Relaxed structures: Pb6S5

In Pb6S5, a fraction x of the S atoms was replaced by Se. Every composition used one cell of 11 atoms with 5 of these sites, and the atoms and the lattice relaxed.

Pb6S5 (C2/m), relaxed in MS-B86bl (VASP):
{"group": "C2/m", "cell": {"a": 7.213, "b": 12.496, "c": 7.259, "beta": 109.28}, "sites": [["Pb", "4i", 0.2417, 0.5, 0.2519], ["Pb", "8j", 0.2396, 0.3397, 0.741], ["S", "2a", 0, 0, 0], ["S", "4g", 0, 0.3294, 0], ["S", "4h", 0, 0.167, 0.5]]}

Pb6S5 (C2/m), relaxed in r2SCAN+SOC (our DFT code):
{"group": "C2/m", "cell": {"a": 7.161, "b": 12.617, "c": 7.171, "beta": 110.24}, "sites": [["Pb", "4i", 0.2457, 0.5, 0.2483], ["Pb", "8j", 0.2369, 0.3391, 0.742], ["S", "2a", 0, 0, 0], ["S", "4g", 0, 0.307, 0], ["S", "4h", 0, 0.1579, 0.5]]}

Pb6Se2S3 (C2), relaxed in PBEsol (our DFT code):
{"group": "C2", "cell": {"a": 7.202, "b": 12.376, "c": 7.269, "beta": 109.34}, "sites": [["Pb", "4c", 0.2381, 0.3467, 0.7388], ["Pb", "4c", 0.2389, 0.6599, 0.7398], ["Pb", "4c", 0.2433, 0.4934, 0.2463], ["S", "2a", 0, 0.0012, 0], ["S", "2a", 0, 0.3241, 0], ["S", "2b", 0, 0.8321, 0.5], ["Se", "2a", 0, 0.6762, 0], ["Se", "2b", 0, 0.1662, 0.5]]}

Pb6Se2S3 (C2), relaxed in HSE06 (our DFT code):
{"group": "C2", "cell": {"a": 7.307, "b": 12.558, "c": 7.344, "beta": 109.35}, "sites": [["Pb", "4c", 0.2406, 0.6614, 0.7409], ["Pb", "4c", 0.2409, 0.3447, 0.7418], ["Pb", "4c", 0.2458, 0.4935, 0.2473], ["S", "2a", 0, 0.001, 0], ["S", "2a", 0, 0.3292, 0], ["S", "2b", 0, 0.8307, 0.5], ["Se", "2a", 0, 0.6719, 0], ["Se", "2b", 0, 0.1679, 0.5]]}

Pb6Se3S2 (C2/m), relaxed in PBEsol (our DFT code):
{"group": "C2/m", "cell": {"a": 7.082, "b": 12.683, "c": 7.359, "beta": 109.73}, "sites": [["Pb", "4i", 0.2233, 0.5, 0.2432], ["Pb", "8j", 0.2329, 0.3375, 0.7457], ["S", "4g", 0, 0.319, 0], ["Se", "2a", 0, 0, 0], ["Se", "4h", 0, 0.1587, 0.5]]}

Pb6Se3S2 (C2/m), relaxed in MS-B86bl (VASP):
{"group": "C2/m", "cell": {"a": 7.249, "b": 12.827, "c": 7.45, "beta": 109.31}, "sites": [["Pb", "4i", 0.2278, 0.5, 0.2482], ["Pb", "8j", 0.2366, 0.3371, 0.7475], ["S", "4g", 0, 0.3261, 0], ["Se", "2a", 0, 0, 0], ["Se", "4h", 0, 0.1621, 0.5]]}

Pb6Se3S2 (C2/m), relaxed in r2SCAN+SOC (our DFT code):
{"group": "C2/m", "cell": {"a": 7.144, "b": 13.266, "c": 7.321, "beta": 111.73}, "sites": [["Pb", "4i", 0.2307, 0.5, 0.2367], ["Pb", "8j", 0.2267, 0.3371, 0.7469], ["S", "4g", 0, 0.2962, 0], ["Se", "2a", 0, 0, 0], ["Se", "4h", 0, 0.1526, 0.5]]}

Pb6Se3S2 (C2/m), relaxed in HSE06 (our DFT code):
{"group": "C2/m", "cell": {"a": 7.233, "b": 12.804, "c": 7.426, "beta": 109.37}, "sites": [["Pb", "4i", 0.2293, 0.5, 0.2487], ["Pb", "8j", 0.2378, 0.3361, 0.7492], ["S", "4g", 0, 0.3261, 0], ["Se", "2a", 0, 0, 0], ["Se", "4h", 0, 0.1618, 0.5]]}

Pb6Se4S (C2), relaxed in PBEsol (our DFT code):
{"group": "C2", "cell": {"a": 7.201, "b": 12.666, "c": 7.38, "beta": 109.45}, "sites": [["Pb", "4c", 0.2276, 0.3419, 0.7392], ["Pb", "4c", 0.2306, 0.4972, 0.2456], ["Pb", "4c", 0.2415, 0.6627, 0.7433], ["S", "2a", 0, 0.323, 0], ["Se", "2a", 0, 0.6787, 0], ["Se", "2a", 0, 0.9983, 0], ["Se", "2b", 0, 0.1605, 0.5], ["Se", "2b", 0, 0.836, 0.5]]}

Pb6Se4S (C2), relaxed in HSE06 (our DFT code):
{"group": "C2", "cell": {"a": 7.332, "b": 12.825, "c": 7.447, "beta": 109.32}, "sites": [["Pb", "4c", 0.2318, 0.3404, 0.7429], ["Pb", "4c", 0.2352, 0.4972, 0.2489], ["Pb", "4c", 0.2446, 0.6642, 0.7458], ["S", "2a", 0, 0.3277, 0], ["Se", "2a", 0, 0.6735, 0], ["Se", "2a", 0, 0.9984, 0], ["Se", "2b", 0, 0.1626, 0.5], ["Se", "2b", 0, 0.8341, 0.5]]}

Pb6Se5 (C2/m), relaxed in HSE06 (our DFT code):
{"group": "C2/m", "cell": {"a": 7.417, "b": 12.842, "c": 7.473, "beta": 109.28}, "sites": [["Pb", "4i", 0.2408, 0.5, 0.2487], ["Pb", "8j", 0.2377, 0.3404, 0.7388], ["Se", "2a", 0, 0, 0], ["Se", "4g", 0, 0.3273, 0], ["Se", "4h", 0, 0.1665, 0.5]]}
